Relaxed structures: Sc2Hf3N4

In Sc2Hf3N4, every Sc atom was replaced by Y or In. Each began in the structure of Sc2Hf3N4, and the atoms and the lattice relaxed within its symmetry.

Sc2Hf3N4 (P-3m1), relaxed in PBEsol:
{"group": "P-3m1", "cell": {"a": 3.182, "c": 12.852}, "sites": [["Hf", "1a", 0, 0, 0], ["Hf", "2d", "1/3", "2/3", 0.6007], ["N", "2c", 0, 0, 0.3019], ["N", "2d", "1/3", "2/3", 0.9029], ["Sc", "2d", "1/3", "2/3", 0.2029]]}

Sc2Hf3N4 (P-3m1), relaxed in HSE06:
{"group": "P-3m1", "cell": {"a": 3.196, "c": 12.957}, "sites": [["Hf", "1a", 0, 0, 0], ["Hf", "2d", "1/3", "2/3", 0.5992], ["N", "2c", 0, 0, 0.2992], ["N", "2d", "1/3", "2/3", 0.9036], ["Sc", "2d", "1/3", "2/3", 0.2038]]}

Y2Hf3N4 (P-3m1), relaxed in PBEsol:
{"group": "P-3m1", "cell": {"a": 3.276, "c": 13.385}, "sites": [["Hf", "1a", 0, 0, 0], ["Hf", "2d", "1/3", "2/3", 0.5977], ["N", "2c", 0, 0, 0.3152], ["N", "2d", "1/3", "2/3", 0.9093], ["Y", "2d", "1/3", "2/3", 0.2046]]}

Y2Hf3N4 (P-3m1), relaxed in HSE06:
{"group": "P-3m1", "cell": {"a": 3.294, "c": 13.461}, "sites": [["Hf", "1a", 0, 0, 0], ["Hf", "2d", "1/3", "2/3", 0.597], ["N", "2c", 0, 0, 0.313], ["N", "2d", "1/3", "2/3", 0.9096], ["Y", "2d", "1/3", "2/3", 0.2053]]}

In2Hf3N4 (P-3m1), unstable to distortion according to a learned potential, relaxed in PBEsol:
{"group": "P-3m1", "cell": {"a": 3.227, "c": 13.335}, "sites": [["Hf", "1a", 0, 0, 0], ["Hf", "2d", "1/3", "2/3", 0.5898], ["In", "2d", "1/3", "2/3", 0.2077], ["N", "2c", 0, 0, 0.3049], ["N", "2d", "1/3", "2/3", 0.9062]]}

In2Hf3N4 (P-3m1), unstable to distortion according to a learned potential, relaxed in HSE06:
{"group": "P-3m1", "cell": {"a": 3.241, "c": 13.345}, "sites": [["Hf", "1a", 0, 0, 0], ["Hf", "2d", "1/3", "2/3", 0.5895], ["In", "2d", "1/3", "2/3", 0.2082], ["N", "2c", 0, 0, 0.2999], ["N", "2d", "1/3", "2/3", 0.9071]]}

Y2Hf3N4 (P-3m1), held on the lattice of Sc2Hf3N4, relaxed in r2SCAN:
{"group": "P-3m1", "cell": {"a": 3.2, "c": 12.957}, "sites": [["Hf", "1a", 0, 0, 0], ["Hf", "2d", "1/3", "2/3", 0.5941], ["N", "2c", 0, 0, 0.3147], ["N", "2d", "1/3", "2/3", 0.9082], ["Y", "2d", "1/3", "2/3", 0.2059]]}

Y2Hf3N4 (P-3m1), held on the lattice of Sc2Hf3N4, relaxed in PBEsol:
{"group": "P-3m1", "cell": {"a": 3.182, "c": 12.852}, "sites": [["Hf", "1a", 0, 0, 0], ["Hf", "2d", "1/3", "2/3", 0.5945], ["N", "2c", 0, 0, 0.3158], ["N", "2d", "1/3", "2/3", 0.9077], ["Y", "2d", "1/3", "2/3", 0.2057]]}

Y2Hf3N4 (P-3m1), held on the lattice of Sc2Hf3N4, relaxed in HSE06:
{"group": "P-3m1", "cell": {"a": 3.196, "c": 12.954}, "sites": [["Hf", "1a", 0, 0, 0], ["Hf", "2d", "1/3", "2/3", 0.5947], ["N", "2c", 0, 0, 0.3135], ["N", "2d", "1/3", "2/3", 0.9081], ["Y", "2d", "1/3", "2/3", 0.2058]]}
